Tetragonal Ca2ZrVO6 from first principles

This crystal was derived from Ca2TiMnO6 (P4/mmm; itself made from SrTiO3 by substitution) by replacing Mn by V, then replacing Ti by Zr.

Method
The geometry is from PBEsol (420 eV cutoff) under symmetry constraints. Values from the machine-learned potential PET-OMat-S follow a separate relaxation.

Computing times, on virtual CPUs of a shared Intel Xeon (Granite Rapids) server
Method | k-points | One run
PBEsol | 8×8×4 | 57 s on 1 CPU
HSE06 | 5×5×2 | 6.2 min on 1 CPU
PET-OMat-S | n/a | under 1 s on 1 CPU
One run is the wall time to compute the 10-atom cell from scratch, at fixed geometry with those k-points, plus any analysis of its bands, orbitals and charges, which differs between methods.

A machine-learned potential finds that this structure, once disturbed, distorts and gains at least 120 meV per atom. The density of states is a broadened average over interpolated bands, and can be 20% or more from the value at the Fermi level itself. In a related crystal, the spin moment per atom and density of states at E_F still moved on a denser k-mesh. PBEsol often misses the gap of magnetic compounds like this one. The spins were started parallel, and another order may lie lower.

Properties
Property | PBEsol | PET-OMat-S
Formation energy (eV/atom) | −2.935 | n/a
Spin moment per atom (μB) | 0.07 | n/a
Volume per atom (Å³) | 12.31 | 12.93
Density of states at E_F (states/eV per atom) | 0.30 | n/a

It has no band gap in PBEsol.

Stability
At 0 K, PET-OMat-S finds it unstable, with imaginary vibration at the zone centre (down to 190i cm⁻¹).

Structure
data_Ca2ZrVO6
_symmetry_space_group_name_H-M 'P4/mmm'
_symmetry_Int_Tables_number 123
_cell_length_a 3.967
_cell_length_b 3.967
_cell_length_c 7.825
_cell_angle_alpha 90
_cell_angle_beta 90
_cell_angle_gamma 90
loop_
_atom_site_label
_atom_site_fract_x
_atom_site_fract_y
_atom_site_fract_z
O1 0 0.5 0
O2 0.5 0.5 0.2656
O3 0 0.5 0.5
Ca1 0 0 0.2748
Zr1 0.5 0.5 0
V1 0.5 0.5 0.5